Relaxed structures: BeCdSn2P4

Films of BeCdSn2P4 with (100) faces were cut to different thicknesses. Each has the bulk's composition, and bare surfaces. The in-plane lattice was held at the bulk's, and all atoms relaxed.

BeCdSn2P4 (I-4), relaxed in r2SCAN+rVV10:
{"group": "I-4", "cell": {"a": 5.617, "c": 11.314}, "sites": [["Be", "2c", 0, 0.5, 0.25], ["Cd", "2a", 0, 0, 0], ["P", "8g", 0.2231, 0.7272, 0.3642], ["Sn", "2b", 0, 0, 0.5], ["Sn", "2d", 0, 0.5, 0.75]]}

The (100) surface of BeCdSn2P4 (I-4), 5.7 Å film, relaxed in r2SCAN:
16
Lattice="11.3496 0 0 0 5.6372 0 0 0 18.3881" pbc="T T F"
P 7.698 2.749 6.58
Sn 10.478 2.471 7.138
Be 8.481 4.442 7.655
P 8.286 0.982 7.823
Sn 4.063 1.11 8.051
P 1.649 1.699 8.586
Cd 6.26 3.224 8.823
P 9.832 3.991 9.17
P 4.157 4.465 9.218
Cd 0.585 5.231 9.566
P 7.323 1.12 9.802
Sn 9.738 1.709 10.337
P 2.612 1.836 10.565
Be 2.806 4.014 10.733
Sn 4.804 0.347 11.25
P 2.023 0.07 11.808

The (100) surface of BeCdSn2P4 (I-4), 5.7 Å film, relaxed in PBE:
16
Lattice="11.4329 0 0 0 5.6697 0 0 0 18.3881" pbc="T T F"
P 7.731 2.774 6.607
Sn 10.52 2.513 7.129
Be 8.528 4.466 7.684
P 8.329 0.987 7.851
Sn 4.141 1.158 8.066
P 1.664 1.708 8.537
Cd 6.366 3.3 8.941
P 9.887 4.032 9.208
P 4.171 4.472 9.18
Cd 0.649 5.204 9.447
P 7.381 1.127 9.851
Sn 9.857 1.677 10.322
P 2.612 1.848 10.537
Be 2.811 4.039 10.704
Sn 4.804 0.322 11.259
P 2.014 0.061 11.781

The (100) surface of BeCdSn2P4 (I-4), 8.5 Å film, relaxed in r2SCAN:
24
Lattice="11.3496 0 0 0 5.6372 0 0 0 21.2229" pbc="T T F"
P 9.441 2.44 6.435
P 8.384 4.231 7.313
Sn 2.406 5.556 7.502
Be 8.575 0.788 7.574
Sn 0.187 3.292 7.804
Cd 6.015 3.404 8.102
P 7.032 1.285 9.057
P 9.602 4.431 9.142
P 3.896 4.133 9.218
P 1.429 1.606 9.281
Cd 0.07 0 10.611
Sn 5.376 0 10.611
Be 2.753 2.819 10.611
Sn 8.388 2.819 10.611
P 1.429 4.031 11.942
P 3.896 1.504 12.005
P 9.602 1.206 12.08
P 7.032 4.352 12.166
Cd 6.015 2.233 13.121
Sn 0.187 2.345 13.419
Be 8.575 4.849 13.649
Sn 2.406 0.081 13.72
P 8.384 1.406 13.909
P 9.441 3.197 14.788

The (100) surface of BeCdSn2P4 (I-4), 8.5 Å film, relaxed in PBE:
24
Lattice="11.4329 0 0 0 5.6697 0 0 0 21.2229" pbc="T T F"
P 9.54 2.297 6.555
P 8.432 4.147 7.254
Sn 2.417 5.602 7.483
Be 8.74 0.674 7.826
Sn 0.169 3.365 7.807
Cd 6.028 3.411 8.064
P 7.036 1.287 9.031
P 9.598 4.563 9.11
P 3.906 4.155 9.208
P 1.467 1.667 9.269
Cd 0.195 0 10.611
Sn 5.407 0 10.611
Be 2.795 2.835 10.611
Sn 8.416 2.835 10.611
P 3.906 1.514 12.015
P 1.467 4.003 11.954
P 9.598 1.106 12.112
P 7.036 4.383 12.191
Cd 6.028 2.259 13.159
Sn 0.169 2.305 13.416
Be 8.74 4.996 13.397
Sn 2.417 0.068 13.74
P 8.432 1.522 13.969
P 9.54 3.373 14.668

The (100) surface of BeCdSn2P4 (I-4), 11.3 Å film, relaxed in r2SCAN:
32
Lattice="11.3496 0 0 0 5.6372 0 0 0 24.0577" pbc="T T F"
P 9.43 2.539 6.468
Sn 2.433 5.491 7.402
P 8.477 4.295 7.51
Be 8.63 0.86 7.584
Sn 0.224 3.275 7.801
Cd 6.117 3.351 8.156
P 3.944 4.107 9.133
P 7.19 1.283 9.157
P 1.448 1.524 9.166
P 9.729 4.259 9.334
Be 2.717 2.761 10.422
Sn 5.505 5.563 10.538
Cd 11.235 0.262 10.642
Sn 8.378 2.778 10.871
P 4.014 1.568 11.695
P 1.327 4.049 11.781
P 7.002 4.407 12.276
P 9.689 1.25 12.362
Sn 2.703 0.041 13.187
Cd 5.56 2.556 13.416
Sn 11.179 2.892 13.52
Be 8.392 0.058 13.636
P 4.054 4.197 14.723
P 7.123 1.295 14.892
P 1.515 1.535 14.901
P 9.619 4.349 14.925
Cd 0.442 5.105 15.901
Sn 5.899 5.181 16.257
Be 2.955 1.959 16.473
P 2.802 4.161 16.548
Sn 8.107 2.965 16.656
P 3.755 0.28 17.59

The (100) surface of BeCdSn2P4 (I-4), 11.3 Å film, relaxed in PBE:
32
Lattice="11.4329 0 0 0 5.6697 0 0 0 24.0577" pbc="T T F"
P 9.475 2.54 6.44
Sn 2.451 5.519 7.383
P 8.525 4.318 7.484
Be 8.695 0.855 7.573
Sn 0.212 3.293 7.766
Cd 6.152 3.36 8.149
P 7.254 1.285 9.133
P 3.968 4.127 9.133
P 1.472 1.547 9.155
P 9.796 4.3 9.31
Be 2.738 2.784 10.42
Sn 5.553 5.599 10.54
Cd 11.33 0.269 10.63
Sn 8.448 2.797 10.865
P 4.045 1.597 11.692
P 1.349 4.067 11.756
P 7.065 4.437 12.301
P 9.761 1.238 12.365
Sn 2.732 0.038 13.193
Cd 5.613 2.566 13.428
Sn 11.269 2.906 13.517
Be 8.454 0.051 13.638
P 4.08 4.204 14.748
P 7.188 1.288 14.903
P 1.537 1.55 14.925
P 9.684 4.378 14.925
Cd 0.435 5.145 15.909
Sn 5.929 5.212 16.292
Be 2.979 1.98 16.485
P 2.809 4.186 16.574
Sn 8.168 2.986 16.675
P 3.759 0.295 17.618

The (100) surface of BeCdSn2P4 (I-4), 14.2 Å film, relaxed in r2SCAN:
40
Lattice="11.3496 0 0 0 5.6372 0 0 0 26.8926" pbc="T T F"
P 8.03 3.725 6.735
P 9.343 2.132 6.969
Sn 2.5 5.529 7.515
Sn 0.214 3.276 7.826
Cd 5.851 3.018 7.899
Be 8.622 5.577 7.908
P 7.173 1.182 9.066
P 1.495 1.569 9.245
P 3.986 4.077 9.194
P 9.878 4.478 9.305
Be 2.81 2.737 10.543
Sn 5.564 5.551 10.56
Sn 8.5 2.82 10.656
Cd 0.087 0.137 10.769
P 4.098 1.503 11.838
P 1.568 4.056 11.909
P 7.12 4.359 12.147
P 9.747 1.289 12.247
Sn 2.826 0 13.446
Be 8.407 0 13.446
Cd 5.579 2.819 13.446
Sn 11.334 2.819 13.446
P 9.747 4.349 14.646
P 7.12 1.278 14.745
P 1.568 1.581 14.983
P 4.098 4.134 15.055
Cd 0.087 5.5 16.124
Sn 8.5 2.817 16.236
Sn 5.564 0.087 16.332
Be 2.81 2.9 16.349
P 9.878 1.159 17.588
P 1.495 4.068 17.648
P 3.986 1.56 17.698
P 7.173 4.456 17.827
Be 8.622 0.06 18.984
Cd 5.851 2.619 18.994
Sn 0.214 2.361 19.067
Sn 2.5 0.109 19.377
P 9.343 3.505 19.924
P 8.03 1.912 20.157

The (100) surface of BeCdSn2P4 (I-4), 14.2 Å film, relaxed in PBE:
40
Lattice="11.4329 0 0 0 5.6697 0 0 0 26.8926" pbc="T T F"
P 8.077 3.753 6.715
P 9.377 2.123 6.97
Sn 2.517 5.555 7.497
Sn 0.201 3.279 7.781
Cd 5.887 3.042 7.872
Be 8.676 5.611 7.874
P 7.233 1.189 9.027
P 1.521 1.589 9.234
P 4.01 4.09 9.187
P 9.946 4.519 9.263
Be 2.834 2.755 10.537
Sn 5.615 5.584 10.549
Sn 8.568 2.842 10.641
Cd 0.093 0.131 10.742
P 4.128 1.525 11.825
P 1.587 4.073 11.885
P 9.826 1.279 12.24
P 7.185 4.392 12.162
Sn 2.849 0 13.446
Be 8.479 0 13.446
Cd 5.625 2.835 13.446
Sn 11.422 2.835 13.446
P 7.185 1.278 14.731
P 9.826 4.39 14.652
P 1.587 1.597 15.008
P 4.128 4.144 15.067
Cd 0.093 5.539 16.15
Sn 5.615 0.086 16.343
Sn 8.568 2.828 16.252
Be 2.834 2.915 16.356
P 9.946 1.15 17.63
P 4.01 1.58 17.706
P 1.521 4.081 17.658
P 7.233 4.481 17.866
Be 8.676 0.058 19.019
Cd 5.887 2.628 19.02
Sn 0.201 2.39 19.112
Sn 2.517 0.115 19.396
P 9.377 3.547 19.922
P 8.077 1.917 20.178

The (100) surface of BeCdSn2P4 (I-4), 14.2 Å film, relaxed in r2SCAN+rVV10:
40
Lattice="11.3141 0 0 0 5.6172 0 0 0 26.8926" pbc="T T F"
P 8.009 3.709 6.75
P 9.323 2.119 6.994
Sn 2.498 5.517 7.526
Sn 0.224 3.271 7.846
Cd 5.832 3.009 7.911
Be 8.606 5.572 7.91
P 7.148 1.174 9.075
P 3.967 4.06 9.203
P 1.488 1.56 9.261
P 9.847 4.467 9.316
Be 2.8 2.727 10.552
Sn 5.542 5.528 10.566
Sn 8.47 2.809 10.661
Cd 0.084 0.138 10.785
P 4.084 1.5 11.842
P 1.562 4.039 11.912
P 7.095 4.343 12.151
P 9.71 1.282 12.253
Sn 2.817 0 13.446
Be 8.373 0 13.446
Cd 5.56 2.809 13.446
Sn 11.295 2.809 13.446
P 9.71 4.335 14.639
P 7.095 1.274 14.741
P 1.562 1.578 14.981
P 4.084 4.117 15.051
Cd 0.084 5.48 16.108
Sn 8.47 2.808 16.232
Sn 5.542 0.089 16.326
Be 2.8 2.89 16.34
P 9.847 1.15 17.577
P 1.488 4.057 17.632
P 3.967 1.557 17.69
P 7.148 4.443 17.817
Be 8.606 0.046 18.983
Sn 0.224 2.346 19.047
Cd 5.832 2.608 18.981
Sn 2.498 0.1 19.367
P 9.323 3.498 19.899
P 8.009 1.908 20.143
